Relaxed structures: KAs4O6I

In KAs4O6I, every As atom was replaced by Al or Bi. Each began in the structure of KAs4O6I, and the atoms and the lattice relaxed within its symmetry.

KAs4O6I (P6/mmm), relaxed in PBEsol:
{"group": "P6/mmm", "cell": {"a": 5.285, "c": 9.144}, "sites": [["As", "4h", "1/3", "2/3", 0.2079], ["I", "1a", 0, 0, 0], ["K", "1b", 0, 0, 0.5], ["O", "6i", 0, 0.5, 0.3162]]}
